Relaxed structures: Rh

In pure Rh, one Rh atom in 27 was replaced by Sc or Zr. All runs used one cell of 27 atoms, in which the atoms and the lattice relaxed.

Rh (Fm-3m), relaxed in SOGGA11 (VASP):
{"group": "Fm-3m", "cell": {"a": 3.819}, "sites": [["Rh", "4a", 0, 0, 0]]}

Sc substituting for Rh in Rh (Fm-3m), 1 in 27, relaxed in r2SCAN (our DFT code):
{"group": "Fm-3m", "cell": {"a": 11.44}, "sites": [["Rh", "24e", 0, 0, 0.3319], ["Rh", "32f", 0.1668, 0.1668, 0.3332], ["Rh", "48h", 0, 0.1666, 0.1666], ["Sc", "4a", 0, 0, 0]]}

Sc substituting for Rh in Rh (Fm-3m), 1 in 27, relaxed in PBEsol (our DFT code):
{"group": "Fm-3m", "cell": {"a": 11.378}, "sites": [["Rh", "24e", 0, 0, 0.332], ["Rh", "32f", 0.1668, 0.1668, 0.3332], ["Rh", "48h", 0, 0.1668, 0.1668], ["Sc", "4a", 0, 0, 0]]}

Sc substituting for Rh in Rh (Fm-3m), 1 in 27, relaxed in SOGGA11 (VASP):
{"group": "Fm-3m", "cell": {"a": 11.505}, "sites": [["Rh", "24e", 0, 0, 0.3316], ["Rh", "32f", 0.1668, 0.1668, 0.3332], ["Rh", "48h", 0, 0.167, 0.167], ["Sc", "4a", 0, 0, 0]]}

Zr substituting for Rh in Rh (Fm-3m), 1 in 27, relaxed in r2SCAN (our DFT code):
{"group": "Fm-3m", "cell": {"a": 11.462}, "sites": [["Rh", "24e", 0, 0, 0.3323], ["Rh", "32f", 0.1668, 0.1668, 0.3332], ["Rh", "48h", 0, 0.1669, 0.1669], ["Zr", "4a", 0, 0, 0]]}

Zr substituting for Rh in Rh (Fm-3m), 1 in 27, relaxed in PBEsol (our DFT code):
{"group": "Fm-3m", "cell": {"a": 11.4}, "sites": [["Rh", "24e", 0, 0, 0.3323], ["Rh", "32f", 0.1668, 0.1668, 0.3332], ["Rh", "48h", 0, 0.1671, 0.1671], ["Zr", "4a", 0, 0, 0]]}

Zr substituting for Rh in Rh (Fm-3m), 1 in 27, relaxed in SOGGA11 (VASP):
{"group": "Fm-3m", "cell": {"a": 11.517}, "sites": [["Rh", "24e", 0, 0, 0.3322], ["Rh", "32f", 0.1669, 0.1669, 0.3331], ["Rh", "48h", 0, 0.1666, 0.1666], ["Zr", "4a", 0, 0, 0]]}
